Relaxed structures: Pd3As

In Pd3As, one As atom in 8 was replaced by Si, P or Pb. All runs used one cell of 32 atoms, in which the atoms and the lattice relaxed.

Si substituting for As in Pd3As (P1), 1 in 8, relaxed in r2SCAN:
32
Lattice="-5.041 5.0024 2.4172 5.0294 4.9887 2.4217 -0.0044 -0.0059 -9.6653" pbc="T T T"
Pd -0.247 1.324 -8.551
Pd 1.762 2.772 -7.295
Pd -1.188 4.297 -7.272
As -0.443 2.209 -6.153
As 2.875 4.535 -5.948
Si -2.882 5.439 -5.943
Pd -2.216 3.318 -4.827
Pd 0.797 3.888 -4.785
Pd -0.86 6.041 -4.804
Pd 2.251 6.704 -4.822
Pd -0.336 1.361 -3.749
Pd 0.374 8.629 -3.735
Pd -3.703 5.326 -3.592
Pd 3.659 4.658 -3.476
Pd -1.145 4.237 -2.462
Pd 1.108 5.77 -2.473
Pd -1.733 7.197 -2.455
Pd 1.723 2.763 -2.431
As -0.453 2.167 -1.297
As 0.437 7.825 -1.295
As 2.811 4.551 -1.1
As -2.861 5.441 -1.115
Pd -2.219 3.277 0.041
Pd 2.205 6.728 0.035
Pd 0.736 3.896 0.052
Pd -0.791 6.132 0.062
Pd 0.306 8.64 1.136
Pd 3.69 4.671 1.297
Pd -3.669 5.303 1.391
Pd 1.133 5.725 2.371
Pd -1.79 7.171 2.422
As 0.416 7.768 3.546

Si substituting for As in Pd3As (P1), 1 in 8, relaxed in PBEsol:
32
Lattice="-4.9862 4.954 2.4047 4.9756 4.9404 2.4112 -0.0063 -0.0043 -9.6227" pbc="T T T"
Pd -0.259 1.315 -8.518
Pd 1.743 2.752 -7.264
Pd -1.176 4.246 -7.247
As -0.442 2.177 -6.131
As 2.854 4.489 -5.918
Si -2.858 5.388 -5.913
Pd -2.192 3.277 -4.801
Pd 0.786 3.848 -4.762
Pd -0.841 5.993 -4.777
Pd 2.213 6.64 -4.797
Pd -0.333 1.35 -3.732
Pd 0.359 8.545 -3.724
Pd -3.656 5.278 -3.558
Pd 3.623 4.621 -3.465
Pd -1.134 4.194 -2.455
Pd 1.098 5.713 -2.463
Pd 1.709 2.748 -2.426
Pd -1.719 7.125 -2.443
As -0.449 2.137 -1.297
As 0.437 7.762 -1.296
As 2.794 4.505 -1.092
As -2.839 5.391 -1.103
Pd -2.194 3.237 0.042
Pd 2.175 6.666 0.038
Pd 0.729 3.853 0.055
Pd -0.78 6.075 0.065
Pd 0.301 8.56 1.125
Pd 3.648 4.627 1.293
Pd -3.632 5.252 1.372
Pd 1.122 5.668 2.356
Pd -1.772 7.103 2.403
As 0.415 7.704 3.521

Si substituting for As in Pd3As (P1), 1 in 8, relaxed in HSE06:
32
Lattice="-5.0219 4.9855 2.4093 5.0132 4.9752 2.4128 -0.0034 -0.0054 -9.6329" pbc="T T T"
Pd -0.25 1.322 -8.517
Pd 1.755 2.775 -7.262
Pd -1.178 4.264 -7.237
As -0.433 2.197 -6.129
As 2.858 4.534 -5.93
Si -2.858 5.409 -5.925
Pd -2.211 3.288 -4.813
Pd 0.799 3.868 -4.786
Pd -0.851 6.035 -4.798
Pd 2.24 6.691 -4.81
Pd -0.329 1.353 -3.722
Pd 0.356 8.604 -3.717
Pd -3.687 5.308 -3.578
Pd 3.654 4.648 -3.478
Pd 1.729 2.758 -2.419
Pd -1.141 4.214 -2.438
Pd 1.111 5.762 -2.446
Pd -1.738 7.175 -2.439
As -0.436 2.164 -1.291
As 0.429 7.8 -1.291
As 2.802 4.55 -1.1
As -2.838 5.411 -1.108
Pd -2.208 3.256 0.033
Pd 0.747 3.881 0.032
Pd -0.791 6.119 0.044
Pd 2.198 6.716 0.028
Pd 0.304 8.617 1.142
Pd 3.676 4.664 1.284
Pd -3.658 5.28 1.371
Pd 1.132 5.724 2.378
Pd -1.788 7.151 2.416
As 0.409 7.748 3.534

P substituting for As in Pd3As (P1), 1 in 8, relaxed in r2SCAN:
32
Lattice="-4.9263 5.1098 2.4189 4.9531 5.1242 2.4433 -0.0234 -0.0407 -9.6407" pbc="T T T"
Pd -0.141 1.314 -8.521
Pd 1.705 2.942 -7.208
Pd -1.145 4.328 -7.237
As -0.422 2.23 -6.11
As 2.818 4.675 -5.907
P -2.766 5.442 -5.95
Pd -2.202 3.352 -4.798
Pd -0.869 6.169 -4.752
Pd 2.257 6.85 -4.779
Pd 0.757 3.974 -4.721
Pd -0.262 1.349 -3.755
Pd 0.338 8.813 -3.73
Pd -3.574 5.48 -3.64
Pd 3.612 4.745 -3.475
Pd 1.703 2.86 -2.381
Pd -1.095 4.285 -2.437
Pd 1.067 5.932 -2.443
Pd -1.704 7.346 -2.389
As -0.438 2.189 -1.279
As 0.432 7.994 -1.246
As 2.741 4.69 -1.093
As -2.781 5.509 -1.122
Pd -2.194 3.318 0.051
Pd 0.698 3.983 0.074
Pd -0.773 6.275 0.114
Pd 2.215 6.889 0.055
Pd 0.255 8.823 1.16
Pd 3.641 4.759 1.27
Pd -3.556 5.432 1.339
Pd 1.119 5.906 2.388
Pd -1.799 7.3 2.5
As 0.417 7.938 3.563

P substituting for As in Pd3As (P1), 1 in 8, relaxed in PBEsol:
32
Lattice="-4.9538 4.9972 2.4012 4.9497 4.9828 2.4221 -0.02 -0.0225 -9.5996" pbc="T T T"
Pd -0.232 1.3 -8.49
Pd 1.717 2.796 -7.222
Pd -1.184 4.263 -7.21
As -0.445 2.179 -6.105
As 2.824 4.524 -5.89
P -2.813 5.395 -5.906
Pd -2.187 3.291 -4.781
Pd -0.87 6.037 -4.756
Pd 2.202 6.679 -4.769
Pd 0.758 3.878 -4.731
Pd -0.316 1.337 -3.731
Pd 0.36 8.612 -3.706
Pd -3.62 5.321 -3.588
Pd 3.602 4.648 -3.453
Pd 1.695 2.775 -2.407
Pd -1.126 4.215 -2.436
Pd 1.077 5.764 -2.443
Pd -1.714 7.183 -2.418
As -0.453 2.145 -1.291
As 0.426 7.815 -1.269
As 2.761 4.543 -1.08
As -2.827 5.422 -1.106
Pd -2.186 3.256 0.05
Pd 0.705 3.882 0.07
Pd -0.787 6.123 0.086
Pd 2.173 6.717 0.05
Pd 0.278 8.621 1.136
Pd 3.638 4.657 1.291
Pd -3.595 5.304 1.359
Pd 1.115 5.723 2.363
Pd -1.785 7.153 2.434
As 0.42 7.764 3.525

P substituting for As in Pd3As (P1), 1 in 8, relaxed in HSE06:
32
Lattice="-4.8563 5.1376 2.4054 4.8958 5.163 2.4329 -0.0263 -0.031 -9.6146" pbc="T T T"
Pd -0.108 1.341 -8.504
Pd 1.699 2.991 -7.167
Pd -1.128 4.337 -7.204
As -0.397 2.253 -6.087
As 2.767 4.758 -5.904
P -2.708 5.456 -5.935
Pd -2.193 3.362 -4.792
Pd 2.24 6.924 -4.773
Pd 0.757 3.995 -4.712
Pd -0.839 6.219 -4.749
Pd -0.217 1.357 -3.743
Pd -3.517 5.53 -3.654
Pd 0.295 8.897 -3.727
Pd 3.571 4.777 -3.509
Pd 1.709 2.91 -2.352
Pd -1.068 4.289 -2.423
Pd 1.057 5.998 -2.424
Pd -1.693 7.37 -2.37
As -0.405 2.214 -1.271
As 0.416 8.045 -1.248
As 2.706 4.767 -1.109
As -2.722 5.51 -1.131
Pd -2.177 3.328 0.04
Pd 2.211 6.952 0.047
Pd 0.713 4.01 0.067
Pd -0.757 6.312 0.096
Pd 0.215 8.882 1.145
Pd 3.582 4.777 1.234
Pd -3.512 5.473 1.29
Pd 1.097 5.975 2.397
Pd -1.785 7.304 2.504
As 0.402 8.002 3.548

Pb substituting for As in Pd3As (P1), 1 in 8, relaxed in r2SCAN:
32
Lattice="-5.0003 5.0638 2.4433 5.0375 5.1412 2.3576 0.084 0.0695 -9.7458" pbc="T T T"
Pd -0.314 1.499 -8.722
Pd -0.818 4.255 -7.489
Pd 1.785 2.942 -7.299
As -0.379 2.221 -6.183
Pb -2.681 5.548 -6.056
As 2.812 4.784 -6.011
Pd 2.336 7.003 -4.861
Pd -2.197 3.215 -4.759
Pd 0.765 3.98 -4.834
Pd -0.463 6.406 -4.801
Pd -0.267 1.393 -3.745
Pd 3.702 4.775 -3.659
Pd 0.234 8.918 -3.74
Pd -3.649 5.442 -3.482
Pd 1.796 2.907 -2.505
Pd -1.057 4.379 -2.526
Pd 1.227 5.872 -2.536
Pd -1.69 7.305 -2.49
As 0.519 7.964 -1.399
As -0.418 2.325 -1.336
As 2.935 4.693 -1.186
As -2.759 5.571 -1.136
Pd -2.235 3.384 0.001
Pd 0.895 3.961 0.012
Pd -0.654 6.216 -0.018
Pd 2.292 6.855 0.006
Pd 0.396 8.857 0.953
Pd -3.791 5.46 1.138
Pd 3.578 4.744 1.35
Pd -1.569 7.41 2.287
Pd 1.109 6.003 2.369
As 0.498 8.105 3.54

Pb substituting for As in Pd3As (P1), 1 in 8, relaxed in PBEsol:
32
Lattice="-4.9477 5.0116 2.4279 4.983 5.0836 2.3493 0.0766 0.07 -9.7002" pbc="T T T"
Pd -0.314 1.481 -8.669
Pd -0.808 4.203 -7.459
Pd 1.777 2.916 -7.274
As -0.374 2.175 -6.163
As 2.774 4.74 -5.979
Pb -2.653 5.475 -6.023
Pd 0.744 3.929 -4.813
Pd -0.467 6.341 -4.773
Pd 2.293 6.942 -4.84
Pd -2.165 3.164 -4.739
Pd -0.259 1.368 -3.726
Pd 0.221 8.823 -3.725
Pd 3.659 4.738 -3.637
Pd -3.606 5.361 -3.474
Pd 1.775 2.887 -2.499
Pd -1.051 4.324 -2.52
Pd 1.207 5.808 -2.531
Pd -1.692 7.234 -2.483
As 0.501 7.886 -1.397
As -0.42 2.277 -1.332
As 2.908 4.641 -1.173
As -2.743 5.507 -1.137
Pd -2.201 3.342 0.002
Pd 0.875 3.92 0.011
Pd -0.666 6.156 -0.01
Pd 2.253 6.789 0
Pd 0.389 8.756 0.958
Pd -3.721 5.41 1.142
Pd 3.551 4.725 1.343
Pd 1.093 5.951 2.349
Pd -1.575 7.338 2.283
As 0.485 8.034 3.518

Pb substituting for As in Pd3As (P1), 1 in 8, relaxed in HSE06:
32
Lattice="-4.992 5.0503 2.437 5.0296 5.1202 2.3677 0.0683 0.0486 -9.7091" pbc="T T T"
Pd -0.325 1.465 -8.661
Pd -0.861 4.217 -7.428
Pd 1.779 2.933 -7.272
As -0.38 2.21 -6.154
As 2.813 4.747 -5.978
Pb -2.709 5.52 -6.02
Pd -2.202 3.193 -4.757
Pd 0.775 3.954 -4.826
Pd -0.496 6.366 -4.794
Pd 2.312 6.953 -4.832
Pd -0.275 1.381 -3.717
Pd 0.226 8.857 -3.717
Pd 3.696 4.755 -3.63
Pd -3.653 5.429 -3.458
Pd 1.793 2.888 -2.481
Pd -1.071 4.327 -2.488
Pd 1.206 5.854 -2.49
Pd -1.699 7.275 -2.461
As 0.5 7.932 -1.371
As -0.407 2.289 -1.323
As 2.908 4.681 -1.169
As -2.748 5.531 -1.13
Pd -2.225 3.345 -0.004
Pd 0.873 3.94 -0.003
Pd -0.68 6.204 -0.013
Pd 2.273 6.834 0.011
Pd 0.39 8.828 0.986
Pd -3.757 5.423 1.133
Pd 3.6 4.751 1.341
Pd -1.579 7.401 2.307
Pd 1.121 5.964 2.394
As 0.496 8.059 3.532

Pb substituting for As in Pd3As (P1), 1 in 8, relaxed in HSE12:
32
Lattice="-4.9895 5.0484 2.4291 5.0257 5.1156 2.3626 0.0658 0.0463 -9.6782" pbc="T T T"
Pd -0.324 1.461 -8.629
Pd -0.865 4.212 -7.393
Pd 1.781 2.928 -7.248
As -0.377 2.211 -6.131
As 2.808 4.744 -5.961
Pb -2.715 5.514 -6.001
Pd 0.779 3.949 -4.812
Pd -0.502 6.357 -4.787
Pd 2.309 6.946 -4.817
Pd -2.206 3.191 -4.746
Pd -0.279 1.381 -3.703
Pd 0.22 8.847 -3.707
Pd 3.692 4.75 -3.618
Pd -3.654 5.428 -3.444
Pd 1.796 2.879 -2.469
Pd -1.071 4.318 -2.474
Pd 1.2 5.853 -2.476
Pd -1.7 7.268 -2.451
As 0.491 7.925 -1.363
As -0.399 2.287 -1.319
As 2.897 4.684 -1.165
As -2.741 5.521 -1.125
Pd -2.22 3.339 -0.004
Pd 0.868 3.938 -0.005
Pd -0.682 6.202 -0.013
Pd 2.268 6.834 0.01
Pd 0.386 8.825 0.991
Pd -3.756 5.413 1.126
Pd 3.598 4.752 1.332
Pd -1.585 7.401 2.306
Pd 1.12 5.959 2.392
As 0.493 8.049 3.52
